Relaxed structures: RuNi

The amount of Cu in RuNi was varied, by putting it in place of one Ni atom (site 3 of 4) in cells of 32 and 8 atoms. In each cell the atoms and the lattice relaxed.

RuNi (P3m1), relaxed in r2SCAN (our DFT code):
{"group": "P3m1", "cell": {"a": 2.637, "c": 16.192}, "sites": [["Ni", "1b", "1/3", "2/3", 0.0602], ["Ni", "1b", "1/3", "2/3", 0.3099], ["Ni", "1b", "1/3", "2/3", 0.8118], ["Ni", "1c", "2/3", "1/3", 0.6924], ["Ru", "1b", "1/3", "2/3", 0.5678], ["Ru", "1c", "2/3", "1/3", 0.1855], ["Ru", "1c", "2/3", "1/3", 0.4385], ["Ru", "1c", "2/3", "1/3", 0.934]]}

RuNi (P3m1), relaxed in optB86b-vdW (VASP):
{"group": "P3m1", "cell": {"a": 2.638, "c": 16.271}, "sites": [["Ni", "1b", "1/3", "2/3", 0.0603], ["Ni", "1b", "1/3", "2/3", 0.3102], ["Ni", "1b", "1/3", "2/3", 0.8118], ["Ni", "1c", "2/3", "1/3", 0.6921], ["Ru", "1b", "1/3", "2/3", 0.5671], ["Ru", "1c", "2/3", "1/3", 0.1857], ["Ru", "1c", "2/3", "1/3", 0.4386], ["Ru", "1c", "2/3", "1/3", 0.9342]]}

RuNi (P3m1), relaxed in HSE06 (our DFT code):
{"group": "P3m1", "cell": {"a": 2.632, "c": 16.059}, "sites": [["Ni", "1b", "1/3", "2/3", 0.0607], ["Ni", "1b", "1/3", "2/3", 0.3095], ["Ni", "1b", "1/3", "2/3", 0.8124], ["Ni", "1c", "2/3", "1/3", 0.6909], ["Ru", "1b", "1/3", "2/3", 0.5679], ["Ru", "1c", "2/3", "1/3", 0.1858], ["Ru", "1c", "2/3", "1/3", 0.4396], ["Ru", "1c", "2/3", "1/3", 0.9332]]}

RuNi (P3m1), relaxed in HSE12 (our DFT code):
{"group": "P3m1", "cell": {"a": 2.628, "c": 16.004}, "sites": [["Ni", "1b", "1/3", "2/3", 0.0609], ["Ni", "1b", "1/3", "2/3", 0.3092], ["Ni", "1b", "1/3", "2/3", 0.8125], ["Ni", "1c", "2/3", "1/3", 0.6906], ["Ru", "1b", "1/3", "2/3", 0.5681], ["Ru", "1c", "2/3", "1/3", 0.1858], ["Ru", "1c", "2/3", "1/3", 0.4399], ["Ru", "1c", "2/3", "1/3", 0.9329]]}

Cu substituting for Ni (site 3 of 4) in RuNi (P3m1), 6.25% Cu, relaxed in r2SCAN (our DFT code):
{"group": "P3m1", "cell": {"a": 5.277, "c": 16.221}, "sites": [["Cu", "1a", 0, 0, 0.6955], ["Ni", "1b", "1/3", "2/3", 0.0605], ["Ni", "1b", "1/3", "2/3", 0.3096], ["Ni", "1b", "1/3", "2/3", 0.812], ["Ni", "3d", 0.3325, 0.1663, 0.0604], ["Ni", "3d", 0.3341, 0.167, 0.3094], ["Ni", "3d", 0.3371, 0.1686, 0.8131], ["Ni", "3d", 0.5003, 0.0006, 0.6922], ["Ru", "1a", 0, 0, 0.1859], ["Ru", "1a", 0, 0, 0.438], ["Ru", "1a", 0, 0, 0.934], ["Ru", "1b", "1/3", "2/3", 0.5671], ["Ru", "3d", 0.0001, 0.5001, 0.1854], ["Ru", "3d", 0.0007, 0.5004, 0.438], ["Ru", "3d", 0.0011, 0.5005, 0.9349], ["Ru", "3d", 0.3334, 0.1667, 0.5658]]}

Cu substituting for Ni (site 3 of 4) in RuNi (P3m1), 6.25% Cu, relaxed in PBEsol (our DFT code):
{"group": "P3m1", "cell": {"a": 5.251, "c": 16.204}, "sites": [["Cu", "1a", 0, 0, 0.6949], ["Ni", "1b", "1/3", "2/3", 0.0605], ["Ni", "1b", "1/3", "2/3", 0.3098], ["Ni", "1b", "1/3", "2/3", 0.812], ["Ni", "3d", 0.3326, 0.1663, 0.0605], ["Ni", "3d", 0.3339, 0.167, 0.3097], ["Ni", "3d", 0.3369, 0.1684, 0.813], ["Ni", "3d", 0.5001, 0.0003, 0.692], ["Ru", "1a", 0, 0, 0.186], ["Ru", "1a", 0, 0, 0.438], ["Ru", "1a", 0, 0, 0.9342], ["Ru", "1b", "1/3", "2/3", 0.5667], ["Ru", "3d", 0.0001, 0.5, 0.1855], ["Ru", "3d", 0.0006, 0.5003, 0.4379], ["Ru", "3d", 0.0009, 0.5004, 0.9351], ["Ru", "3d", 0.3335, 0.1668, 0.5656]]}

Cu substituting for Ni (site 3 of 4) in RuNi (P3m1), 6.25% Cu, relaxed in HSE06 (our DFT code):
{"group": "P3m1", "cell": {"a": 5.264, "c": 16.123}, "sites": [["Cu", "1a", 0, 0, 0.6956], ["Ni", "1b", "1/3", "2/3", 0.0612], ["Ni", "1b", "1/3", "2/3", 0.3096], ["Ni", "1b", "1/3", "2/3", 0.8125], ["Ni", "3d", 0.3329, 0.1664, 0.061], ["Ni", "3d", 0.3338, 0.1669, 0.3087], ["Ni", "3d", 0.3372, 0.1686, 0.8142], ["Ni", "3d", 0.5005, 0.0011, 0.6907], ["Ru", "1a", 0, 0, 0.1862], ["Ru", "1a", 0, 0, 0.4388], ["Ru", "1a", 0, 0, 0.9336], ["Ru", "1b", "1/3", "2/3", 0.5673], ["Ru", "3d", 0.0003, 0.5002, 0.1856], ["Ru", "3d", 0.0015, 0.5008, 0.4385], ["Ru", "3d", 0.0021, 0.5011, 0.9344], ["Ru", "3d", 0.3333, 0.1667, 0.5652]]}

Cu substituting for Ni (site 3 of 4) in RuNi (P3m1), 6.25% Cu, relaxed in HSE12 (our DFT code):
{"group": "P3m1", "cell": {"a": 5.256, "c": 16.068}, "sites": [["Cu", "1a", 0, 0, 0.6957], ["Ni", "1b", "1/3", "2/3", 0.0616], ["Ni", "1b", "1/3", "2/3", 0.3102], ["Ni", "1b", "1/3", "2/3", 0.8125], ["Ni", "3d", 0.333, 0.1665, 0.0613], ["Ni", "3d", 0.3334, 0.1667, 0.3086], ["Ni", "3d", 0.3373, 0.1686, 0.8145], ["Ni", "3d", 0.5007, 0.0014, 0.6903], ["Ru", "1a", 0, 0, 0.1864], ["Ru", "1a", 0, 0, 0.439], ["Ru", "1a", 0, 0, 0.9335], ["Ru", "1b", "1/3", "2/3", 0.5679], ["Ru", "3d", 0.0004, 0.5002, 0.1854], ["Ru", "3d", 0.0012, 0.5006, 0.4384], ["Ru", "3d", 0.0029, 0.5014, 0.9341], ["Ru", "3d", 0.3334, 0.1667, 0.5652]]}

Cu substituting for Ni (site 3 of 4) in RuNi (P3m1), 25% Cu, relaxed in r2SCAN (our DFT code):
8
Lattice="2.6398 0 0 -1.3199 2.2861 0 0 0 16.3579" pbc="T T T"
Ni 0 1.524 1.005
Ru 1.32 0.762 3.036
Ni 0 1.524 5.052
Ru 1.32 0.762 7.121
Ru 0 1.524 9.188
Cu 1.32 0.762 11.359
Ni 0 1.524 13.344
Ru 1.32 0.762 15.325

Cu substituting for Ni (site 3 of 4) in RuNi (P3m1), 25% Cu, relaxed in PBEsol (our DFT code):
8
Lattice="2.6274 0 0 -1.3137 2.2754 0 0 0 16.3231" pbc="T T T"
Ni 0 1.517 1.003
Ru 1.314 0.758 3.031
Ni 0 1.517 5.045
Ru 1.314 0.758 7.108
Ru 0 1.517 9.172
Cu 1.314 0.758 11.329
Ni 0 1.517 13.312
Ru 1.314 0.758 15.293

Cu substituting for Ni (site 3 of 4) in RuNi (P3m1), 25% Cu, relaxed in optB86b-vdW (VASP):
8
Lattice="2.642 0 0 -1.321 2.288 0 0 0 16.4274" pbc="T T T"
Ni 0 1.525 1.012
Ru 1.321 0.763 3.052
Ni 0 1.525 5.077
Ru 1.321 0.763 7.153
Ru 0 1.525 9.221
Cu 1.321 0.763 11.4
Ni 0 1.525 13.402
Ru 1.321 0.763 15.394

Cu substituting for Ni (site 3 of 4) in RuNi (P3m1), 25% Cu, relaxed in HSE06 (our DFT code):
8
Lattice="2.6305 0 0 -1.3153 2.2781 0 0 0 16.3439" pbc="T T T"
Ni 0 1.519 1.018
Ru 1.315 0.759 3.036
Ni 0 1.519 5.025
Ru 1.315 0.759 7.113
Ru 0 1.519 9.141
Cu 1.315 0.759 11.351
Ni 0 1.519 13.372
Ru 1.315 0.759 15.319

Cu substituting for Ni (site 3 of 4) in RuNi (P3m1), 25% Cu, relaxed in HSE12 (our DFT code):
8
Lattice="2.6257 0 0 -1.3129 2.274 0 0 0 16.3091" pbc="T T T"
Ni 0 1.516 1.019
Ru 1.313 0.758 3.029
Ni 0 1.516 5.008
Ru 1.313 0.758 7.096
Ru 0 1.516 9.114
Cu 1.313 0.758 11.331
Ni 0 1.516 13.352
Ru 1.313 0.758 15.287
